Relaxed structures: Ga5P3As2

A uniaxial stress strained Ga5P3As2 along [1-100]. Positive strain is tensile. Indices refer to the conventional cell of the ordered crystal (R3m). On the cubic axes of the simpler crystal in which P and As aren't told apart, [1-100] is of the type <211>. The atoms and the rest of the lattice relaxed, so that the only stress is the imposed one.

Ga5P3As2 (R3m), -1.5% uniaxial strain along [1-100], relaxed in PBE (VASP):
{"group": "Cm", "cell": {"a": 6.756, "b": 3.978, "c": 16.348, "beta": 97.59}, "sites": [["As", "2a", 0.052, 0.5, 0.654], ["As", "2a", 0.1496, 0, 0.4468], ["Ga", "2a", 0.0002, 0, 0.0022], ["Ga", "2a", 0.1019, 0.5, 0.8072], ["Ga", "2a", 0.199, 0, 0.5997], ["Ga", "2a", 0.2965, 0.5, 0.3923], ["Ga", "2a", 0.3986, 0, 0.1974], ["P", "2a", 0.2491, 0.5, 0.2453], ["P", "2a", 0.3508, 0, 0.0501], ["P", "2a", 0.4523, 0.5, 0.8549]]}

Ga5P3As2 (R3m), -3% uniaxial strain along [1-100], relaxed in PBE (VASP):
{"group": "Cm", "cell": {"a": 6.654, "b": 3.998, "c": 16.362, "beta": 97.08}, "sites": [["As", "2a", 0.3494, 0.5, 0.553], ["As", "2a", 0.4471, 0, 0.3458], ["Ga", "2a", 0.0006, 0, 0.9979], ["Ga", "2a", 0.1021, 0.5, 0.8028], ["Ga", "2a", 0.2043, 0, 0.6079], ["Ga", "2a", 0.302, 0.5, 0.4005], ["Ga", "2a", 0.399, 0, 0.193], ["P", "2a", 0.047, 0, 0.1449], ["P", "2a", 0.1485, 0.5, 0.9497], ["P", "2a", 0.25, 0, 0.7545]]}

Ga5P3As2 (R3m), -4.5% uniaxial strain along [1-100], relaxed in PBE (VASP):
{"group": "Cm", "cell": {"a": 6.551, "b": 4.02, "c": 16.372, "beta": 96.53}, "sites": [["As", "2a", 0.3482, 0.5, 0.5528], ["As", "2a", 0.4463, 0, 0.3455], ["Ga", "2a", 0.0015, 0, 0.9981], ["Ga", "2a", 0.1028, 0.5, 0.803], ["Ga", "2a", 0.2052, 0, 0.6081], ["Ga", "2a", 0.3033, 0.5, 0.4007], ["Ga", "2a", 0.4001, 0, 0.1931], ["P", "2a", 0.0463, 0, 0.1447], ["P", "2a", 0.1476, 0.5, 0.9495], ["P", "2a", 0.2489, 0, 0.7544]]}

Ga5P3As2 (R3m), -4.5% uniaxial strain along [1-100], other dimensions held, relaxed in PBE (VASP):
{"group": "Cm", "cell": {"a": 6.551, "b": 3.96, "c": 16.316, "beta": 97.69}, "sites": [["As", "2a", 0.3471, 0.5, 0.5526], ["As", "2a", 0.4462, 0, 0.3454], ["Ga", "2a", 0.0019, 0, 0.9982], ["Ga", "2a", 0.1026, 0.5, 0.803], ["Ga", "2a", 0.2043, 0, 0.6083], ["Ga", "2a", 0.3034, 0.5, 0.4009], ["Ga", "2a", 0.4011, 0, 0.1932], ["P", "2a", 0.0471, 0, 0.1447], ["P", "2a", 0.1478, 0.5, 0.9495], ["P", "2a", 0.2485, 0, 0.7544]]}
